Relaxed structures: NbFe2Co8

Shear strain was applied to NbFe2Co8 between [010] and [100]. The strain is the decrease of the right angle between them, in hundredths of a radian. Indices refer to the conventional cell of the ordered crystal (C2/m). Only the atoms relaxed in the strained cells.

NbFe2Co8 (C2/m), +1.8% shear strain between [010] and [100], spin-polarized, relaxed in PBEsol:
{"group": "P-1", "cell": {"a": 3.518, "b": 5.624, "c": 6.571, "alpha": 105.27, "beta": 104.49, "gamma": 90.28}, "sites": [["Co", "2i", 0.09, 0.4694, 0.1825], ["Co", "2i", 0.1868, 0.9077, 0.3717], ["Co", "2i", 0.3586, 0.8103, 0.7177], ["Co", "2i", 0.4527, 0.2856, 0.906], ["Fe", "2i", 0.2715, 0.3569, 0.5428], ["Nb", "1a", 0, 0, 0]]}

NbFe2Co8 (C2/m), +3.6% shear strain between [010] and [100], spin-polarized, relaxed in PBEsol:
{"group": "P-1", "cell": {"a": 3.519, "b": 5.624, "c": 6.541, "alpha": 105.27, "beta": 103.53, "gamma": 90.56}, "sites": [["Co", "2i", 0.0888, 0.4695, 0.1825], ["Co", "2i", 0.1879, 0.9076, 0.3717], ["Co", "2i", 0.3584, 0.8103, 0.7177], ["Co", "2i", 0.4524, 0.2857, 0.9059], ["Fe", "2i", 0.2715, 0.3569, 0.5427], ["Nb", "1a", 0, 0, 0]]}

NbFe2Co8 (C2/m), +5.4% shear strain between [010] and [100], spin-polarized, relaxed in PBEsol:
{"group": "P-1", "cell": {"a": 3.519, "b": 5.625, "c": 6.512, "alpha": 105.26, "beta": 102.56, "gamma": 90.84}, "sites": [["Co", "2i", 0.0877, 0.4696, 0.1826], ["Co", "2i", 0.1891, 0.9076, 0.3718], ["Co", "2i", 0.3582, 0.8103, 0.7179], ["Co", "2i", 0.4521, 0.2858, 0.9059], ["Fe", "2i", 0.2715, 0.3569, 0.5425], ["Nb", "1a", 0, 0, 0]]}
